Relaxed structures: Sr2AuCu

In Sr2AuCu, every Au atom was replaced by Ni, Ag or Cd. Each began in the structure of Sr2AuCu, and the atoms and the lattice relaxed within its symmetry.

Sr2AuCu (R3m), relaxed in PBEsol (our DFT code):
{"group": "R3m", "cell": {"a": 4.446, "c": 22.589}, "sites": [["Au", "3a", 0, 0, 0.7528], ["Cu", "3a", 0, 0, 0.4187], ["Sr", "3a", 0, 0, 0.0008], ["Sr", "3a", 0, 0, 0.1707]]}

Sr2AuCu (R3m), relaxed in vdW-DF3-opt1 (Quantum ESPRESSO):
{"group": "R3m", "cell": {"a": 4.458, "c": 22.249}, "sites": [["Au", "3a", 0, 0, 0.2471], ["Cu", "3a", 0, 0, 0.5815], ["Sr", "3a", 0, 0, 0.0003], ["Sr", "3a", 0, 0, 0.8281]]}

Sr2AuCu (R3m), relaxed in vdW-DF-cx (SIESTA):
{"group": "R3m", "cell": {"a": 4.43, "c": 22.234}, "sites": [["Au", "3a", 0, 0, 0.2471], ["Cu", "3a", 0, 0, 0.5816], ["Sr", "3a", 0, 0, 0.0016], ["Sr", "3a", 0, 0, 0.8267]]}

Sr2AgCu (R3m), relaxed in PBEsol (our DFT code):
{"group": "R3m", "cell": {"a": 4.464, "c": 22.653}, "sites": [["Ag", "3a", 0, 0, 0.7528], ["Cu", "3a", 0, 0, 0.4186], ["Sr", "3a", 0, 0, 0.172], ["Sr", "3a", 0, 0, 0.9996]]}

Sr2CdCu (R3m), relaxed in PBEsol (our DFT code):
{"group": "R3m", "cell": {"a": 4.539, "c": 22.988}, "sites": [["Cd", "3a", 0, 0, 0.2474], ["Cu", "3a", 0, 0, 0.5813], ["Sr", "3a", 0, 0, 0.0024], ["Sr", "3a", 0, 0, 0.8259]]}

Sr2CdCu (R3m), relaxed in vdW-DF3-opt1 (Quantum ESPRESSO):
{"group": "R3m", "cell": {"a": 4.548, "c": 22.589}, "sites": [["Cd", "3a", 0, 0, 0.2473], ["Cu", "3a", 0, 0, 0.5814], ["Sr", "3a", 0, 0, 0.0034], ["Sr", "3a", 0, 0, 0.8248]]}

Sr2CdCu (R3m), relaxed in vdW-DF-cx (SIESTA):
{"group": "R3m", "cell": {"a": 4.483, "c": 22.805}, "sites": [["Cd", "3a", 0, 0, 0.2468], ["Cu", "3a", 0, 0, 0.5819], ["Sr", "3a", 0, 0, 0.0042], ["Sr", "3a", 0, 0, 0.8241]]}

Sr2NiCu (R3m), held on the lattice of Sr2AuCu, relaxed in r2SCAN (our DFT code):
{"group": "R3m", "cell": {"a": 4.481, "c": 23.116}, "sites": [["Cu", "3a", 0, 0, 0.5811], ["Ni", "3a", 0, 0, 0.2473], ["Sr", "3a", 0, 0, 0.8335], ["Sr", "3a", 0, 0, 0.9951]]}

Sr2NiCu (R3m), held on the lattice of Sr2AuCu, relaxed in PBEsol (our DFT code):
{"group": "R3m", "cell": {"a": 4.446, "c": 22.59}, "sites": [["Cu", "3a", 0, 0, 0.4189], ["Ni", "3a", 0, 0, 0.7527], ["Sr", "3a", 0, 0, 0.0047], ["Sr", "3a", 0, 0, 0.1668]]}
